Crystal record: NbMoSiGe (Pmm2)

This crystal was built from TiMoSiGe (Pmm2; itself made from TiSi by substitution) by replacing Ti by Nb.

How was it computed?
The DFT code relaxed the cell in PBEsol, with the DFT code's soft PAW datasets, plane waves to 420 eV, Gaussian smearing of 0.1 eV. A copy was also relaxed with the hybrid HSE06, the machine-learned potential PET-OMAD-S and r2SCAN.

Computing times, on virtual CPUs of a shared AMD EPYC server
Method | k-points | One run
PBEsol | 13×5×7 | 67 s on 1 CPU
r2SCAN | 13×5×7 | 98 s on 1 CPU
HSE06 | 11×4×6 | 85 s on 4 CPUs
PET-OMAD-S | n/a | under 1 s on 1 CPU
One run is the wall time to compute the 8-atom cell from scratch, at fixed geometry with those k-points, plus any analysis of its bands, orbitals and charges, which differs between methods.

PBEsol: This metal's shear constants change too much with the k-mesh or smearing to give. HSE06 tends to make a metal's bands too wide and its moments too large, so a GGA is often nearer to measurement. The density of states is a broadened average over interpolated bands, and can be 20% or more from the value at the Fermi level itself.

Where are the atoms?
data_NbMoSiGe
_symmetry_space_group_name_H-M 'Pmm2'
_symmetry_Int_Tables_number 25
_cell_length_a 3.034
_cell_length_b 7.613
_cell_length_c 5.414
_cell_angle_alpha 90
_cell_angle_beta 90
_cell_angle_gamma 90
loop_
_atom_site_label
_atom_site_fract_x
_atom_site_fract_y
_atom_site_fract_z
Si1 0.5 0.2385 0.1365
Nb1 0 0.5 0.9691
Nb2 0.5 0.5 0.4611
Ge1 0 0.2407 0.6367
Mo1 0.5 0 0.4599
Mo2 0 0 0.9696

What does the calculation predict?
Property | PBEsol | HSE06 | PET-OMAD-S | r2SCAN
Formation energy (eV/atom) | −0.284 | −0.250 | −0.316 | −0.200
Volume per atom (Å³) | 15.63 | 15.76 | 15.75 | 16.00
Bulk modulus (GPa) | 182 | n/a | 171 | n/a
Density of states at E_F (states/eV per atom) | 0.53 | 0.43 | n/a | 0.52
Highest phonon at Γ (cm⁻¹) | 399 | n/a | 408 | n/a

It has no band gap in PBEsol, and the states at the Fermi level are mainly Mo d and Nb d. It has none in HSE06 either.

What is known of its stability?
At 0 K, PET-OMAD-S finds a vibration that is very soft or unstable.